Sn4Ge3PbSi2 (R3m)

This crystal was derived from Sn4Ge3Si3 (R3m; itself made from Ge by substitution) by replacing 33.3% of the Si by Pb in an ordered pattern.

Method
Our DFT code relaxed the cell in r2SCAN, with our DFT code's soft PAW datasets, plane waves to 500 eV, Gaussian smearing of 0.1 eV. A copy was also relaxed with the machine-learned potential PET-OMAD-S.

Computing times, on virtual CPUs of a shared AMD EPYC server
Method | k-points | One run
r2SCAN (our DFT code) | 8×8×8 | 3 min on 1 CPU
MS2 (VASP) | 8×8×8 | not given
HSE06 (our DFT code) | 8×8×8 | 83 s on 16 CPUs
PET-OMAD-S | n/a | under 1 s on 1 CPU
One run is the wall time to compute the 10-atom cell from scratch, at fixed geometry with those k-points, plus any analysis of its bands, orbitals and charges, which differs between methods.

The density of states is a broadened average over interpolated bands, and can be 20% or more from the value at the Fermi level itself.

Structure
data_Sn4Ge3PbSi2
_symmetry_space_group_name_H-M 'R3m'
_symmetry_Int_Tables_number 160
_cell_length_a 4.324
_cell_length_b 4.324
_cell_length_c 53.351
_cell_angle_alpha 90
_cell_angle_beta 90
_cell_angle_gamma 120
loop_
_atom_site_label
_atom_site_fract_x
_atom_site_fract_y
_atom_site_fract_z
Pb1 0 0 0.6483
Si1 0 0 0.5979
Si2 0 0 0.3989
Ge1 0 0 0.0001
Ge2 0 0 0.2518
Ge3 0 0 0.8517
Sn1 0 0 0.2017
Sn2 0 0 0.8023
Sn3 0 0 0.4475
Sn4 0 0 0.0497

Properties
Formation energy (eV/atom): r2SCAN gives 0.173, PET-OMAD-S gives 0.166
Volume per atom (Å³): r2SCAN gives 28.80, PET-OMAD-S gives 28.46
Bulk modulus (GPa): PET-OMAD-S gives 50
Density of states within 0.4 eV of E_F (states/eV per atom): r2SCAN gives 0.11

It has no band gap in r2SCAN. It has none in HSE06 either. The tight-binding model GFN1-xTB has no result, as it failed a test of convergence.

Stability
At 0 K, r2SCAN finds no imaginary vibration at the zone centre, though PET-OMAD-S finds a vibration that is very soft or unstable. In r2SCAN it is unstable against its elements.